Relaxed structures: Mg2Si

In Mg2Si, every Mg atom was replaced by Ca, Sr or Pb. Each began in the structure of Mg2Si, and the atoms and the lattice relaxed within its symmetry.

Ca2Si (Fm-3m), relaxed in PBEsol (VASP):
{"group": "Fm-3m", "cell": {"a": 7.097}, "sites": [["Ca", "8c", 0.25, 0.25, 0.25], ["Si", "4a", 0, 0, 0]]}

Ca2Si (Fm-3m), relaxed in LDA (GPAW):
{"group": "Fm-3m", "cell": {"a": 7.014}, "sites": [["Ca", "8c", 0.25, 0.25, 0.25], ["Si", "4a", 0, 0, 0]]}

Sr2Si (Fm-3m), relaxed in PBEsol (VASP):
{"group": "Fm-3m", "cell": {"a": 7.548}, "sites": [["Si", "4a", 0, 0, 0], ["Sr", "8c", 0.25, 0.25, 0.25]]}

Sr2Si (Fm-3m), relaxed in LDA (GPAW):
{"group": "Fm-3m", "cell": {"a": 7.463}, "sites": [["Si", "4a", 0, 0, 0], ["Sr", "8c", 0.25, 0.25, 0.25]]}

Pb2Si (Fm-3m), relaxed in PBEsol (VASP):
{"group": "Fm-3m", "cell": {"a": 6.987}, "sites": [["Pb", "8c", 0.25, 0.25, 0.25], ["Si", "4a", 0, 0, 0]]}

Pb2Si (Fm-3m), relaxed in LDA (GPAW):
{"group": "Fm-3m", "cell": {"a": 6.911}, "sites": [["Pb", "8c", 0.25, 0.25, 0.25], ["Si", "4a", 0, 0, 0]]}

Pb2Si (Fm-3m), relaxed in PBE (CP2K):
{"group": "Fm-3m", "cell": {"a": 7.16}, "sites": [["Pb", "8c", 0.25, 0.25, 0.25], ["Si", "4a", 0, 0, 0]]}
